Relaxed structures: Au3Cu5

Biaxial strain was applied to Au3Cu5 in the (001) plane. Positive strain is tensile. The atoms and the rest of the lattice relaxed, so that the only stress is the imposed one.

Au3Cu5 (Cmmm), relaxed in LDA (VASP):
{"group": "Cmmm", "cell": {"a": 7.366, "b": 7.602, "c": 3.772}, "sites": [["Au", "2b", 0, 0.5, 0], ["Au", "4j", 0, 0.2354, 0.5], ["Cu", "2a", 0, 0, 0], ["Cu", "4e", 0.25, 0.25, 0], ["Cu", "4h", 0.2492, 0.5, 0.5]]}

Au3Cu5 (Cmmm), relaxed in r2SCAN-L (VASP):
{"group": "Cmmm", "cell": {"a": 7.547, "b": 7.809, "c": 3.866}, "sites": [["Au", "2b", 0, 0.5, 0], ["Au", "4j", 0, 0.2347, 0.5], ["Cu", "2a", 0, 0, 0], ["Cu", "4e", 0.25, 0.25, 0], ["Cu", "4h", 0.2494, 0.5, 0.5]]}

Au3Cu5 (Cmmm), relaxed in r2SCAN+SOC (our DFT code):
{"group": "Cmmm", "cell": {"a": 7.473, "b": 7.703, "c": 3.823}, "sites": [["Au", "2b", 0, 0.5, 0], ["Au", "4j", 0, 0.2354, 0.5], ["Cu", "2a", 0, 0, 0], ["Cu", "4e", 0.25, 0.25, 0], ["Cu", "4h", 0.2493, 0.5, 0.5]]}

Au3Cu5 (Cmmm), relaxed in HISS+SOC (our DFT code):
{"group": "Cmmm", "cell": {"a": 7.587, "b": 7.744, "c": 3.818}, "sites": [["Au", "2b", 0, 0.5, 0], ["Au", "4j", 0, 0.2372, 0.5], ["Cu", "2a", 0, 0, 0], ["Cu", "4e", 0.25, 0.25, 0], ["Cu", "4h", 0.2498, 0.5, 0.5]]}

Au3Cu5 (Cmmm), -2.4% biaxial strain in the (001) plane, relaxed in r2SCAN (our DFT code):
{"group": "Cmmm", "cell": {"a": 7.296, "b": 7.536, "c": 3.965}, "sites": [["Au", "2b", 0, 0.5, 0], ["Au", "4j", 0, 0.2345, 0.5], ["Cu", "2a", 0, 0, 0], ["Cu", "4e", 0.25, 0.25, 0], ["Cu", "4h", 0.2451, 0.5, 0.5]]}

Au3Cu5 (Cmmm), -2.4% biaxial strain in the (001) plane, relaxed in PBEsol (our DFT code):
{"group": "Cmmm", "cell": {"a": 7.259, "b": 7.48, "c": 3.936}, "sites": [["Au", "2b", 0, 0.5, 0], ["Au", "4j", 0, 0.2355, 0.5], ["Cu", "2a", 0, 0, 0], ["Cu", "4e", 0.25, 0.25, 0], ["Cu", "4h", 0.2456, 0.5, 0.5]]}

Au3Cu5 (Cmmm), -2.4% biaxial strain in the (001) plane, relaxed in HISS+SOC (our DFT code):
{"group": "Cmmm", "cell": {"a": 7.406, "b": 7.557, "c": 3.948}, "sites": [["Au", "2b", 0, 0.5, 0], ["Au", "4j", 0, 0.2369, 0.5], ["Cu", "2a", 0, 0, 0], ["Cu", "4e", 0.25, 0.25, 0], ["Cu", "4h", 0.2464, 0.5, 0.5]]}

Au3Cu5 (Cmmm), -1.2% biaxial strain in the (001) plane, relaxed in r2SCAN (our DFT code):
{"group": "Cmmm", "cell": {"a": 7.385, "b": 7.629, "c": 3.898}, "sites": [["Au", "2b", 0, 0.5, 0], ["Au", "4j", 0, 0.2349, 0.5], ["Cu", "2a", 0, 0, 0], ["Cu", "4e", 0.25, 0.25, 0], ["Cu", "4h", 0.2473, 0.5, 0.5]]}

Au3Cu5 (Cmmm), -1.2% biaxial strain in the (001) plane, relaxed in PBEsol (our DFT code):
{"group": "Cmmm", "cell": {"a": 7.348, "b": 7.572, "c": 3.872}, "sites": [["Au", "2b", 0, 0.5, 0], ["Au", "4j", 0, 0.2358, 0.5], ["Cu", "2a", 0, 0, 0], ["Cu", "4e", 0.25, 0.25, 0], ["Cu", "4h", 0.2476, 0.5, 0.5]]}

Au3Cu5 (Cmmm), -1.2% biaxial strain in the (001) plane, relaxed in HISS+SOC (our DFT code):
{"group": "Cmmm", "cell": {"a": 7.497, "b": 7.65, "c": 3.88}, "sites": [["Au", "2b", 0, 0.5, 0], ["Au", "4j", 0, 0.2371, 0.5], ["Cu", "2a", 0, 0, 0], ["Cu", "4e", 0.25, 0.25, 0], ["Cu", "4h", 0.2481, 0.5, 0.5]]}

Au3Cu5 (Cmmm), +1.2% biaxial strain in the (001) plane, relaxed in r2SCAN (our DFT code):
{"group": "Cmmm", "cell": {"a": 7.565, "b": 7.814, "c": 3.768}, "sites": [["Au", "2b", 0, 0.5, 0], ["Au", "4j", 0, 0.2349, 0.5], ["Cu", "2a", 0, 0, 0], ["Cu", "4e", 0.25, 0.25, 0], ["Cu", "4h", 0.2491, 0, 0.5]]}

Au3Cu5 (Cmmm), +1.2% biaxial strain in the (001) plane, relaxed in PBEsol (our DFT code):
{"group": "Cmmm", "cell": {"a": 7.527, "b": 7.756, "c": 3.74}, "sites": [["Au", "2b", 0, 0.5, 0], ["Au", "4j", 0, 0.2358, 0.5], ["Cu", "2a", 0, 0, 0], ["Cu", "4e", 0.25, 0.25, 0], ["Cu", "4h", 0.249, 0, 0.5]]}

Au3Cu5 (Cmmm), +1.2% biaxial strain in the (001) plane, relaxed in HISS+SOC (our DFT code):
{"group": "Cmmm", "cell": {"a": 7.679, "b": 7.836, "c": 3.754}, "sites": [["Au", "2b", 0, 0.5, 0], ["Au", "4j", 0, 0.237, 0.5], ["Cu", "2a", 0, 0, 0], ["Cu", "4e", 0.25, 0.25, 0], ["Cu", "4h", 0.2488, 0, 0.5]]}

Au3Cu5 (Cmmm), +2.4% biaxial strain in the (001) plane, relaxed in r2SCAN (our DFT code):
{"group": "Cmmm", "cell": {"a": 7.654, "b": 7.907, "c": 3.694}, "sites": [["Au", "2b", 0, 0.5, 0], ["Au", "4j", 0, 0.2349, 0.5], ["Cu", "2a", 0, 0, 0], ["Cu", "4e", 0.25, 0.25, 0], ["Cu", "4h", 0.2473, 0, 0.5]]}

Au3Cu5 (Cmmm), +2.4% biaxial strain in the (001) plane, relaxed in PBEsol (our DFT code):
{"group": "Cmmm", "cell": {"a": 7.616, "b": 7.848, "c": 3.67}, "sites": [["Au", "2b", 0, 0.5, 0], ["Au", "4j", 0, 0.2359, 0.5], ["Cu", "2a", 0, 0, 0], ["Cu", "4e", 0.25, 0.25, 0], ["Cu", "4h", 0.2473, 0, 0.5]]}

Au3Cu5 (Cmmm), +2.4% biaxial strain in the (001) plane, relaxed in LDA (VASP):
{"group": "Cmmm", "cell": {"a": 7.541, "b": 7.786, "c": 3.638}, "sites": [["Au", "2b", 0, 0.5, 0], ["Au", "4j", 0, 0.2354, 0.5], ["Cu", "2a", 0, 0, 0], ["Cu", "4e", 0.25, 0.25, 0], ["Cu", "4h", 0.2473, 0, 0.5]]}

Au3Cu5 (Cmmm), +2.4% biaxial strain in the (001) plane, relaxed in r2SCAN-L (VASP):
{"group": "Cmmm", "cell": {"a": 7.728, "b": 7.996, "c": 3.714}, "sites": [["Au", "2b", 0, 0.5, 0], ["Au", "4j", 0, 0.2349, 0.5], ["Cu", "2a", 0, 0, 0], ["Cu", "4e", 0.25, 0.25, 0], ["Cu", "4h", 0.2464, 0, 0.5]]}

Au3Cu5 (Cmmm), +2.4% biaxial strain in the (001) plane, relaxed in r2SCAN+SOC (our DFT code):
{"group": "Cmmm", "cell": {"a": 7.652, "b": 7.888, "c": 3.687}, "sites": [["Au", "2b", 0, 0.5, 0], ["Au", "4j", 0, 0.2354, 0.5], ["Cu", "2a", 0, 0, 0], ["Cu", "4e", 0.25, 0.25, 0], ["Cu", "4h", 0.2473, 0, 0.5]]}

Au3Cu5 (Cmmm), +2.4% biaxial strain in the (001) plane, relaxed in HSE06 (our DFT code):
{"group": "Cmmm", "cell": {"a": 7.786, "b": 7.979, "c": 3.7}, "sites": [["Au", "2b", 0, 0.5, 0], ["Au", "4j", 0, 0.2362, 0.5], ["Cu", "2a", 0, 0, 0], ["Cu", "4e", 0.25, 0.25, 0], ["Cu", "4h", 0.2472, 0, 0.5]]}

Au3Cu5 (Cmmm), +2.4% biaxial strain in the (001) plane, relaxed in HISS+SOC (our DFT code):
{"group": "Cmmm", "cell": {"a": 7.77, "b": 7.929, "c": 3.695}, "sites": [["Au", "2b", 0, 0.5, 0], ["Au", "4j", 0, 0.2371, 0.5], ["Cu", "2a", 0, 0, 0], ["Cu", "4e", 0.25, 0.25, 0], ["Cu", "4h", 0.2474, 0, 0.5]]}

Au3Cu5 (Cmmm), +2.4% biaxial strain in the (001) plane, other dimensions held, relaxed in r2SCAN (our DFT code):
{"group": "Cmmm", "cell": {"a": 7.654, "b": 7.907, "c": 3.833}, "sites": [["Au", "2b", 0, 0.5, 0], ["Au", "4j", 0, 0.2345, 0.5], ["Cu", "2a", 0, 0, 0], ["Cu", "4e", 0.25, 0.25, 0], ["Cu", "4h", 0.2495, 0, 0.5]]}

Au3Cu5 (Cmmm), +2.4% biaxial strain in the (001) plane, other dimensions held, relaxed in PBEsol (our DFT code):
{"group": "Cmmm", "cell": {"a": 7.616, "b": 7.848, "c": 3.806}, "sites": [["Au", "2b", 0, 0.5, 0], ["Au", "4j", 0, 0.2357, 0.5], ["Cu", "2a", 0, 0, 0], ["Cu", "4e", 0.25, 0.25, 0], ["Cu", "4h", 0.2493, 0, 0.5]]}

Au3Cu5 (Cmmm), +2.4% biaxial strain in the (001) plane, other dimensions held, relaxed in HISS+SOC (our DFT code):
{"group": "Cmmm", "cell": {"a": 7.77, "b": 7.929, "c": 3.819}, "sites": [["Au", "2b", 0, 0.5, 0], ["Au", "4j", 0, 0.2373, 0.5], ["Cu", "2a", 0, 0, 0], ["Cu", "4e", 0.25, 0.25, 0], ["Cu", "4h", 0.249, 0, 0.5]]}
